Relaxed structures: PtPdSe4

In PtPdSe4, one Se atom in 16 (site 2 of 2) was replaced by P, I or Bi. All runs used one cell of 24 atoms, in which the atoms and the lattice relaxed.

P substituting for Se (site 2 of 2) in PtPdSe4 (P21/c), 1 in 16, relaxed in rev-vdW-DF2 (VASP) (doubtful):
24
Lattice="-5.9703 -0.0367 5.899 5.9805 -0.0118 5.9089 0.0363 6.9881 5.8652" pbc="T T T"
Se 0.751 0.689 3.62
Se -2.212 0.714 5.163
Se 3.662 0.594 5.262
Se -0.681 4.29 5.251
Pt 2.972 3.425 5.929
Se 0.687 2.698 6.563
Se -2.306 2.778 8.114
Se -0.649 6.221 8.116
Se 3.685 2.706 8.207
Pt 3.044 6.926 8.807
Pd -0.01 3.475 8.856
Pd 5.956 3.482 8.866
Se 0.753 0.693 9.481
Se 2.275 4.291 9.494
Se -3.694 4.147 9.575
Se -0.74 4.173 11.157
Pd -5.904 6.944 11.736
Pd 0.155 6.888 11.776
Pt 2.936 3.824 11.879
Se -3.596 6.275 12.389
Se 0.741 2.759 12.466
P 2.343 6.186 12.458
Se -0.627 6.186 14.053
Pt 3.04 6.911 14.6

I substituting for Se (site 2 of 2) in PtPdSe4 (P21/c), 1 in 16, spin-polarized, relaxed in rev-vdW-DF2 (VASP):
24
Lattice="-5.964 -0.0833 5.8177 5.9487 0.0198 5.8002 0.0763 7.8331 5.7547" pbc="T T T"
Pt -3.024 -0.008 3.01
Se 0.63 0.809 3.636
Se 3.695 1.098 5.093
Se -0.617 4.583 5.089
Se -2.366 0.754 5.216
Pt -2.857 3.762 5.717
Se 0.826 3.105 6.391
Se -2.152 3.088 7.987
Se 3.805 3.104 7.984
Se -0.684 7.19 8.004
Pd -5.84 3.729 8.664
Pd 0.113 3.831 8.651
Pt -3.053 0.114 8.752
Se -3.6 4.532 9.332
Se 2.37 4.58 9.285
Se 0.653 0.778 9.352
Se -0.629 4.571 10.907
Pt -2.85 3.701 11.522
Pd -0.057 0.188 11.645
Pd -0.084 7.774 11.598
Se 0.812 3.05 12.184
I 2.196 6.704 12.332
Se -3.724 7.09 12.306
Se -0.785 7.089 13.895
